Relaxed structures: YAuSTe

In YAuSTe, every Au atom was replaced by Cu, Ag, In or Hg. Each began in the structure of YAuSTe, and the atoms and the lattice relaxed within its symmetry.

YAuSTe (R-3m), relaxed in r2SCAN+rVV10 (VASP):
{"group": "R-3m", "cell": {"a": 4.493, "c": 36.48}, "sites": [["Au", "6c", 0, 0, 0.2699], ["S", "6c", 0, 0, 0.1936], ["Te", "6c", 0, 0, 0.3802], ["Y", "6c", 0, 0, 0.1154]]}

YAuSTe (R-3m), relaxed in rev-vdW-DF2 (VASP):
{"group": "R-3m", "cell": {"a": 4.492, "c": 36.484}, "sites": [["Au", "6c", 0, 0, 0.269], ["S", "6c", 0, 0, 0.1935], ["Te", "6c", 0, 0, 0.3789], ["Y", "6c", 0, 0, 0.1152]]}

YCuSTe (R-3m), relaxed in r2SCAN+rVV10 (VASP):
{"group": "R-3m", "cell": {"a": 4.389, "c": 34.917}, "sites": [["Cu", "6c", 0, 0, 0.2698], ["S", "6c", 0, 0, 0.1966], ["Te", "6c", 0, 0, 0.3821], ["Y", "6c", 0, 0, 0.113]]}

YCuSTe (R-3m), relaxed in rev-vdW-DF2 (VASP):
{"group": "R-3m", "cell": {"a": 4.389, "c": 34.878}, "sites": [["Cu", "6c", 0, 0, 0.2694], ["S", "6c", 0, 0, 0.1963], ["Te", "6c", 0, 0, 0.3813], ["Y", "6c", 0, 0, 0.113]]}

YAgSTe (R-3m), relaxed in rev-vdW-DF2 (VASP):
{"group": "R-3m", "cell": {"a": 4.49, "c": 34.865}, "sites": [["Ag", "6c", 0, 0, 0.3111], ["S", "6c", 0, 0, 0.1961], ["Te", "6c", 0, 0, 0.3928], ["Y", "6c", 0, 0, 0.1165]]}

YInSTe (R-3m), relaxed in rev-vdW-DF2 (VASP):
{"group": "R-3m", "cell": {"a": 4.446, "c": 41.596}, "sites": [["In", "6c", 0, 0, 0.3036], ["S", "6c", 0, 0, 0.1914], ["Te", "6c", 0, 0, 0.4081], ["Y", "6c", 0, 0, 0.1241]]}

YHgSTe (R-3m), unstable to distortion according to a learned potential, relaxed in rev-vdW-DF2 (VASP):
{"group": "R-3m", "cell": {"a": 4.434, "c": 39.395}, "sites": [["Hg", "6c", 0, 0, 0.3097], ["S", "6c", 0, 0, 0.1931], ["Te", "6c", 0, 0, 0.4038], ["Y", "6c", 0, 0, 0.1216]]}

YAgSTe (R-3m), held on the lattice of YAuSTe, relaxed in r2SCAN+rVV10 (VASP):
{"group": "R-3m", "cell": {"a": 4.492, "c": 36.487}, "sites": [["Ag", "6c", 0, 0, 0.2715], ["S", "6c", 0, 0, 0.1943], ["Te", "6c", 0, 0, 0.3842], ["Y", "6c", 0, 0, 0.1161]]}

YAgSTe (R-3m), held on the lattice of YAuSTe, relaxed in rev-vdW-DF2 (VASP):
{"group": "R-3m", "cell": {"a": 4.491, "c": 36.469}, "sites": [["Ag", "6c", 0, 0, 0.2695], ["S", "6c", 0, 0, 0.1941], ["Te", "6c", 0, 0, 0.3824], ["Y", "6c", 0, 0, 0.1158]]}
